Relaxed structures: ZnSnO3

In ZnSnO3, one Zn atom in 8 was replaced by Ag, Cd or In. All runs used one cell of 40 atoms, in which the atoms and the lattice relaxed.

Ag substituting for Zn in ZnSnO3 (R3c), 1 in 8, spin-polarized, relaxed in r2SCAN (VASP):
{"group": "R3", "cell": {"a": 10.618, "c": 14.082}, "sites": [["Ag", "3a", 0, 0, 0.0003], ["O", "9b", 0.0057, 0.8523, 0.6207], ["O", "9b", 0.0073, 0.1603, 0.1236], ["O", "9b", 0.0075, 0.3496, 0.6224], ["O", "9b", 0.0084, 0.6555, 0.1186], ["O", "9b", 0.0119, 0.1835, 0.4543], ["O", "9b", 0.0176, 0.8156, 0.9484], ["O", "9b", 0.1739, 0.4881, 0.4549], ["O", "9b", 0.1748, 0.1584, 0.288], ["Sn", "3a", 0, 0, 0.2173], ["Sn", "3a", 0, 0, 0.7184], ["Sn", "9b", 0.003, 0.5014, 0.2166], ["Sn", "9b", 0.1673, 0.3369, 0.0503], ["Zn", "3a", 0, 0, 0.5004], ["Zn", "9b", 0.0025, 0.5032, 0.4996], ["Zn", "9b", 0.1657, 0.8319, 0.3322]]}

Ag substituting for Zn in ZnSnO3 (R3c), 1 in 8, spin-polarized, relaxed in PBEsol (VASP):
{"group": "R3", "cell": {"a": 10.627, "c": 14.068}, "sites": [["Ag", "3a", 0, 0, 0.0018], ["O", "9b", 0.0047, 0.8524, 0.6203], ["O", "9b", 0.0054, 0.349, 0.6217], ["O", "9b", 0.0056, 0.1592, 0.123], ["O", "9b", 0.0073, 0.6541, 0.1179], ["O", "9b", 0.0131, 0.183, 0.4537], ["O", "9b", 0.0183, 0.8177, 0.9479], ["O", "9b", 0.1721, 0.4868, 0.4543], ["O", "9b", 0.1732, 0.683, 0.9536], ["Sn", "3a", 0, 0, 0.2179], ["Sn", "3a", 0, 0, 0.7195], ["Sn", "9b", 0.0028, 0.5008, 0.2174], ["Sn", "9b", 0.1671, 0.3368, 0.051], ["Zn", "3a", 0, 0, 0.5026], ["Zn", "9b", 0.0025, 0.5041, 0.5006], ["Zn", "9b", 0.1652, 0.8312, 0.3332]]}

Cd substituting for Zn in ZnSnO3 (R3c), 1 in 8, relaxed in r2SCAN (VASP):
{"group": "R3", "cell": {"a": 10.632, "c": 14.059}, "sites": [["Cd", "3a", 0, 0, 0.9908], ["O", "9b", 0.0049, 0.8522, 0.6212], ["O", "9b", 0.0074, 0.3489, 0.6231], ["O", "9b", 0.0076, 0.1591, 0.1219], ["O", "9b", 0.0087, 0.6548, 0.1189], ["O", "9b", 0.0123, 0.1833, 0.4544], ["O", "9b", 0.0161, 0.8129, 0.95], ["O", "9b", 0.1746, 0.4902, 0.4576], ["O", "9b", 0.1746, 0.1575, 0.2876], ["Sn", "3a", 0, 0, 0.2161], ["Sn", "3a", 0, 0, 0.7188], ["Sn", "9b", 0.0041, 0.502, 0.2169], ["Sn", "9b", 0.1676, 0.3375, 0.0508], ["Zn", "3a", 0, 0, 0.5007], ["Zn", "9b", 0.0004, 0.5025, 0.4993], ["Zn", "9b", 0.0006, 0.5024, 0.9981]]}

Cd substituting for Zn in ZnSnO3 (R3c), 1 in 8, relaxed in PBEsol (VASP):
{"group": "R3", "cell": {"a": 10.643, "c": 14.049}, "sites": [["Cd", "3a", 0, 0, 0.9918], ["O", "9b", 0.0037, 0.852, 0.6208], ["O", "9b", 0.0057, 0.3484, 0.6226], ["O", "9b", 0.0062, 0.1582, 0.1216], ["O", "9b", 0.0076, 0.6535, 0.1182], ["O", "9b", 0.0135, 0.1829, 0.4538], ["O", "9b", 0.0171, 0.8145, 0.9494], ["O", "9b", 0.1729, 0.4889, 0.4569], ["O", "9b", 0.1744, 0.6838, 0.9535], ["Sn", "3a", 0, 0, 0.2167], ["Sn", "3a", 0, 0, 0.7197], ["Sn", "9b", 0.0041, 0.5016, 0.2176], ["Sn", "9b", 0.1674, 0.3375, 0.0515], ["Zn", "3a", 0, 0, 0.5024], ["Zn", "9b", 0.0003, 0.5031, 0.5001], ["Zn", "9b", 0.0007, 0.5026, 0.9992]]}

In substituting for Zn in ZnSnO3 (R3c), 1 in 8, relaxed in r2SCAN (VASP):
{"group": "R3", "cell": {"a": 10.652, "c": 14.153}, "sites": [["In", "3a", 0, 0, 0.0037], ["O", "9b", 0.0055, 0.3519, 0.62], ["O", "9b", 0.0059, 0.6545, 0.1202], ["O", "9b", 0.0059, 0.8522, 0.6206], ["O", "9b", 0.0077, 0.1545, 0.1189], ["O", "9b", 0.0125, 0.8215, 0.9527], ["O", "9b", 0.013, 0.1826, 0.4535], ["O", "9b", 0.1709, 0.6824, 0.9532], ["O", "9b", 0.1724, 0.4884, 0.455], ["Sn", "3a", 0, 0, 0.2218], ["Sn", "3a", 0, 0, 0.7184], ["Sn", "9b", 0.003, 0.5007, 0.2162], ["Sn", "9b", 0.1695, 0.8297, 0.0513], ["Zn", "3a", 0, 0, 0.5041], ["Zn", "9b", 0.1664, 0.8327, 0.8323], ["Zn", "9b", 0.1674, 0.3357, 0.332]]}

In substituting for Zn in ZnSnO3 (R3c), 1 in 8, relaxed in PBEsol (VASP):
{"group": "R3", "cell": {"a": 10.662, "c": 14.134}, "sites": [["In", "3a", 0, 0, 0.0043], ["O", "9b", 0.004, 0.3515, 0.6196], ["O", "9b", 0.0046, 0.6531, 0.1195], ["O", "9b", 0.0048, 0.8521, 0.6201], ["O", "9b", 0.0068, 0.1538, 0.1188], ["O", "9b", 0.0137, 0.8227, 0.9521], ["O", "9b", 0.0143, 0.1823, 0.4528], ["O", "9b", 0.1693, 0.6822, 0.9525], ["O", "9b", 0.1708, 0.4873, 0.4544], ["Sn", "3a", 0, 0, 0.2228], ["Sn", "3a", 0, 0, 0.7191], ["Sn", "9b", 0.003, 0.5004, 0.2169], ["Sn", "9b", 0.1696, 0.8297, 0.052], ["Zn", "3a", 0, 0, 0.5046], ["Zn", "9b", 0.1663, 0.8322, 0.833], ["Zn", "9b", 0.1678, 0.3361, 0.3332]]}
